Computed properties of ScFe2CP (Cmcm)

The starting structure is a calculated one from the Alexandria database (agm005009548).

Structure relaxed by r2SCAN in the program VASP. Also run on that structure: vdW-DF2 (VASP). Relaxed separately: PBEsol (VASP) and the machine-learned potential PET-OMat-S.

Computing times, on virtual CPUs of a shared Intel Xeon server
Method | k-points | One run
r2SCAN (VASP) | 9×9×5 | not given
r2SCAN (GPAW) | 9×9×5 | 8.8 min on 6 CPUs
PBEsol (VASP) | 9×9×5 | not given
vdW-DF2 (VASP) | 9×9×5 | not given
PET-OMat-S | n/a | under 1 s on 1 CPU
PBEsol+DMFT (w2dynamics) | 10×10×6 | not given
One run is the wall time to compute the 10-atom cell from scratch, at fixed geometry with those k-points, plus any analysis of its bands, orbitals and charges, which differs between methods. DMFT's k-points and times are for primitive cells, which can have fewer atoms, and one run covers its bands and all the iterations of its loop.

The properties listed below are for a state with no moment on Fe. The formation energy's elemental references include diamond-cubic C and orthorhombic P. vdW-DF2 is the second nonlocal van der Waals functional, made for molecules. The density of states is a broadened average over interpolated bands, and can be 20% or more from the value at the Fermi level itself.

{"space_group": "Cmcm (No. 63)", "abc_angstrom": [3.487, 10.229, 6.476], "angles": [90, 90, 90], "sites": [["C", "4a", 0, 0, 0], ["P", "4c", 0, 0.2675, 0.25], ["Sc", "4c", 0, 0.5437, 0.25], ["Fe", "8f", 0, 0.1666, 0.5557]]}

Property | r2SCAN | PBEsol | PET-OMat-S | vdW-DF2
Formation energy (eV/atom) | −0.602 | −0.805 | −0.736 | n/a
Volume per atom (Å³) | 11.55 | 11.40 | 11.73 | n/a
Bulk modulus (GPa) | n/a | n/a | 207 | n/a
Density of states within 0.4 eV of E_F (states/eV per atom) | 0.54 | 0.59 | n/a | 0.60

It has no band gap in r2SCAN, and the states at the Fermi level are mainly Fe d. Dynamical mean-field theory (PBEsol+DMFT in w2dynamics; U = 6.6 eV and J = 0.82 eV on Fe d; a static U of 2 eV on P p) describes the paramagnet at 600 K. Such results depend on U and J, and some true Mott insulators stay metals. The paramagnet is a Fermi liquid. It has a mass enhancement of 1.3 and no large unscreened d moment.

At 0 K, PET-OMat-S finds no imaginary vibration in a supercell of 80 atoms.